Relaxed structures: GaVC2

Films of GaVC2 with (11-20) faces were cut to different thicknesses. Each has the bulk's composition, and bare surfaces. Indices refer to the conventional cell of the ordered crystal (P3m1). The in-plane lattice was held at the bulk's, and all atoms relaxed.

GaVC2 (P3m1), relaxed in PBEsol:
{"group": "P3m1", "cell": {"a": 3.373, "c": 9.344}, "sites": [["C", "1a", 0, 0, 0.7421], ["C", "1b", "1/3", "2/3", 0.517], ["C", "1b", "1/3", "2/3", 0.9523], ["C", "1c", "2/3", "1/3", 0.2285], ["Ga", "1b", "1/3", "2/3", 0.193], ["Ga", "1c", "2/3", "1/3", 0.4536], ["V", "1a", 0, 0, 0.9464], ["V", "1b", "1/3", "2/3", 0.7192]]}

The (11-20) surface of GaVC2 (P3m1), 5.1 Å film, relaxed in PBEsol:
24
Lattice="9.3437 0 0 0 5.8423 0 0 0 16.3734" pbc="T T F"
C 1.984 3.477 6.215
C 7.391 4.544 6.314
Ga 5.516 4.938 6.4
V 0.227 3.307 6.551
C 0.557 1.415 6.662
Ga 8.072 0.523 6.811
V 2.701 1.765 6.807
C 3.953 0.158 6.899
V 1.022 0.413 8.187
Ga 5.213 1.426 8.187
C 7.131 1.691 8.187
C 3.706 2.682 8.187
Ga 7.431 3.673 8.187
V 2.326 3.978 8.187
C 0.263 4.326 8.187
C 3.15 5.822 8.187
C 3.953 0.158 9.474
Ga 8.072 0.523 9.562
V 2.701 1.765 9.566
C 0.557 1.415 9.711
V 0.227 3.307 9.822
Ga 5.516 4.938 9.973
C 7.391 4.544 10.059
C 1.984 3.477 10.158

The (11-20) surface of GaVC2 (P3m1), 6.7 Å film, relaxed in PBEsol:
32
Lattice="9.3437 0 0 0 5.8423 0 0 0 18.06" pbc="T T F"
C 1.86 3.496 5.801
V 2.126 1.667 6.062
C 7.529 4.298 6.513
V 0.105 3.479 6.649
C 3.942 0.329 6.685
C 0.349 1.516 6.735
Ga 5.489 4.602 6.78
Ga 8.062 0.328 6.948
V 2.74 4.296 7.25
C 2.862 0.466 7.509
C 4.305 3.449 8.005
C 0.91 4.434 8.132
C 6.908 1.323 8.15
V 1.158 0.518 8.267
Ga 4.922 1.537 8.268
Ga 7.429 3.208 8.302
Ga 7.429 0.287 9.758
V 1.158 3.44 9.793
Ga 4.922 4.458 9.792
C 0.91 1.513 9.928
C 6.908 4.244 9.91
C 4.305 0.528 10.056
C 2.862 3.387 10.551
V 2.74 1.374 10.81
Ga 8.062 3.249 11.112
Ga 5.489 1.681 11.28
C 0.349 4.437 11.325
V 0.105 0.558 11.411
C 3.942 3.25 11.375
C 7.529 1.377 11.547
V 2.126 4.588 11.998
C 1.86 0.575 12.259

The (11-20) surface of GaVC2 (P3m1), 8.4 Å film, relaxed in PBEsol:
40
Lattice="9.3437 0 0 0 5.8423 0 0 0 19.7467" pbc="T T F"
V 2.214 1.534 6.242
C 1.991 3.384 6.178
C 7.466 4.416 6.399
C 0.374 1.381 6.543
V 0.113 3.366 6.602
Ga 7.919 0.442 6.781
Ga 5.428 4.65 6.776
C 3.815 0.298 6.912
V 2.61 4.123 7.836
C 2.779 0.387 7.854
C 7.12 1.561 8.15
C 4.511 3.502 8.098
V 0.891 0.423 8.211
Ga 5.107 1.604 8.227
C 0.544 4.303 8.207
Ga 7.498 3.51 8.294
C 4.439 0.577 9.873
Ga 7.55 0.601 9.873
C 0.699 1.357 9.873
V 2.752 1.379 9.873
C 2.601 3.302 9.873
V 0.765 3.364 9.873
Ga 5.057 4.492 9.873
C 7.121 4.535 9.873
V 0.891 0.423 11.536
Ga 5.107 1.604 11.52
Ga 7.498 3.51 11.452
C 0.544 4.303 11.54
C 7.12 1.561 11.597
C 4.511 3.502 11.649
C 2.779 0.387 11.893
V 2.61 4.123 11.911
C 3.815 0.298 12.835
Ga 7.919 0.442 12.966
Ga 5.428 4.65 12.971
V 0.113 3.366 13.144
C 0.374 1.381 13.203
C 7.466 4.416 13.348
V 2.214 1.534 13.505
C 1.991 3.384 13.568
